Relaxed structures: ZrSi

In ZrSi, every Zr atom was replaced by Sr or La. Each began in the structure of ZrSi, and the atoms and the lattice relaxed within its symmetry.

ZrSi (Pnma), relaxed in r2SCAN+rVV10 (our DFT code):
{"group": "Pnma", "cell": {"a": 6.989, "b": 3.788, "c": 5.305}, "sites": [["Si", "4c", 0.0424, 0.25, 0.637], ["Zr", "4c", 0.1759, 0.25, 0.1252]]}

ZrSi (Pnma), relaxed in OFR2 (VASP):
{"group": "Pnma", "cell": {"a": 6.969, "b": 3.784, "c": 5.289}, "sites": [["Si", "4c", 0.0426, 0.25, 0.6381], ["Zr", "4c", 0.1761, 0.25, 0.1255]]}

SrSi (Pnma), relaxed in r2SCAN+rVV10 (our DFT code):
{"group": "Pnma", "cell": {"a": 8.875, "b": 4.035, "c": 6.094}, "sites": [["Si", "4c", 0.0323, 0.25, 0.6072], ["Sr", "4c", 0.1808, 0.25, 0.1079]]}

SrSi (Pnma), relaxed in OFR2 (VASP):
{"group": "Pnma", "cell": {"a": 8.818, "b": 4.027, "c": 6.082}, "sites": [["Si", "4c", 0.0326, 0.25, 0.6081], ["Sr", "4c", 0.1807, 0.25, 0.1089]]}

LaSi (Pnma), relaxed in r2SCAN+rVV10 (our DFT code):
{"group": "Pnma", "cell": {"a": 8.472, "b": 3.994, "c": 6.05}, "sites": [["La", "4c", 0.1795, 0.25, 0.1122], ["Si", "4c", 0.0332, 0.25, 0.6165]]}

LaSi (Pnma), held on the lattice of ZrSi, relaxed in r2SCAN (our DFT code):
{"group": "Pnma", "cell": {"a": 7.006, "b": 3.795, "c": 5.314}, "sites": [["La", "4c", 0.1535, 0.25, 0.0884], ["Si", "4c", 0.0424, 0.25, 0.5997]]}

LaSi (Pnma), held on the lattice of ZrSi, relaxed in PBEsol (our DFT code):
{"group": "Pnma", "cell": {"a": 6.945, "b": 3.773, "c": 5.277}, "sites": [["La", "4c", 0.1529, 0.25, 0.0897], ["Si", "4c", 0.0438, 0.25, 0.6017]]}

LaSi (Pnma), held on the lattice of ZrSi, relaxed in r2SCAN+rVV10 (our DFT code):
{"group": "Pnma", "cell": {"a": 6.989, "b": 3.788, "c": 5.305}, "sites": [["La", "4c", 0.153, 0.25, 0.088], ["Si", "4c", 0.0428, 0.25, 0.5995]]}

LaSi (Pnma), held on the lattice of ZrSi, relaxed in OFR2 (VASP):
{"group": "Pnma", "cell": {"a": 6.969, "b": 3.784, "c": 5.289}, "sites": [["La", "4c", 0.1533, 0.25, 0.0894], ["Si", "4c", 0.0433, 0.25, 0.6012]]}
